Relaxed structures: InGaScAlO6

Biaxial strain was applied to InGaScAlO6 in the (001) plane. Positive strain is tensile. Indices refer to the conventional cell of the ordered crystal (Cm). The atoms and the rest of the lattice relaxed, so that the only stress is the imposed one.

InGaScAlO6 (Cm), -1.5% biaxial strain in the (001) plane, relaxed in PBE (VASP):
{"group": "Cm", "cell": {"a": 12.797, "b": 3.152, "c": 6.062, "beta": 101.73}, "sites": [["Al", "2a", 0.0899, 0, 0.7925], ["Ga", "2a", 0.4054, 0.5, 0.2033], ["In", "2a", 0.1538, 0.5, 0.3131], ["O", "2a", 0.0177, 0.5, 0.7509], ["O", "2a", 0.1581, 0, 0.0785], ["O", "2a", 0.171, 0, 0.5809], ["O", "2a", 0.3295, 0.5, 0.4365], ["O", "2a", 0.3429, 0.5, 0.9008], ["O", "2a", 0.4834, 0, 0.2533], ["Sc", "2a", 0.3482, 0, 0.6902]]}

InGaScAlO6 (Cm), -0.75% biaxial strain in the (001) plane, relaxed in PBE (VASP):
{"group": "Cm", "cell": {"a": 12.895, "b": 3.176, "c": 6.033, "beta": 101.8}, "sites": [["Al", "2a", 0.0888, 0, 0.7909], ["Ga", "2a", 0.4068, 0.5, 0.2053], ["In", "2a", 0.1538, 0.5, 0.3129], ["O", "2a", 0.0175, 0.5, 0.7495], ["O", "2a", 0.1564, 0, 0.0784], ["O", "2a", 0.1711, 0, 0.5812], ["O", "2a", 0.3292, 0.5, 0.436], ["O", "2a", 0.3442, 0.5, 0.9011], ["O", "2a", 0.4837, 0, 0.2543], ["Sc", "2a", 0.3484, 0, 0.6905]]}

InGaScAlO6 (Cm), +0.75% biaxial strain in the (001) plane, relaxed in PBE (VASP):
{"group": "Cm", "cell": {"a": 13.089, "b": 3.224, "c": 5.983, "beta": 102.03}, "sites": [["Al", "2a", 0.0873, 0, 0.7888], ["Ga", "2a", 0.4088, 0.5, 0.2079], ["In", "2a", 0.1533, 0.5, 0.3136], ["O", "2a", 0.0176, 0.5, 0.7476], ["O", "2a", 0.1535, 0, 0.0797], ["O", "2a", 0.1713, 0, 0.5822], ["O", "2a", 0.3287, 0.5, 0.4345], ["O", "2a", 0.3466, 0.5, 0.9002], ["O", "2a", 0.4837, 0, 0.2552], ["Sc", "2a", 0.3492, 0, 0.6903]]}

InGaScAlO6 (Cm), +1.5% biaxial strain in the (001) plane, relaxed in PBE (VASP):
{"group": "Cm", "cell": {"a": 13.187, "b": 3.248, "c": 5.961, "beta": 102.18}, "sites": [["Al", "2a", 0.0868, 0, 0.7881], ["Ga", "2a", 0.4095, 0.5, 0.2088], ["In", "2a", 0.1529, 0.5, 0.3143], ["O", "2a", 0.0177, 0.5, 0.747], ["O", "2a", 0.1522, 0, 0.0808], ["O", "2a", 0.1713, 0, 0.5828], ["O", "2a", 0.3285, 0.5, 0.4337], ["O", "2a", 0.3478, 0.5, 0.8992], ["O", "2a", 0.4834, 0, 0.2554], ["Sc", "2a", 0.3499, 0, 0.6899]]}

InGaScAlO6 (Cm), +1.5% biaxial strain in the (001) plane, other dimensions held, relaxed in PBE (VASP):
{"group": "Cm", "cell": {"a": 13.187, "b": 3.248, "c": 6.011, "beta": 102.08}, "sites": [["Al", "2a", 0.0874, 0, 0.7894], ["Ga", "2a", 0.4088, 0.5, 0.2073], ["In", "2a", 0.1526, 0.5, 0.315], ["O", "2a", 0.0182, 0.5, 0.7474], ["O", "2a", 0.1516, 0, 0.0813], ["O", "2a", 0.1713, 0, 0.5833], ["O", "2a", 0.3285, 0.5, 0.4332], ["O", "2a", 0.3485, 0.5, 0.8985], ["O", "2a", 0.4829, 0, 0.2555], ["Sc", "2a", 0.3502, 0, 0.6891]]}
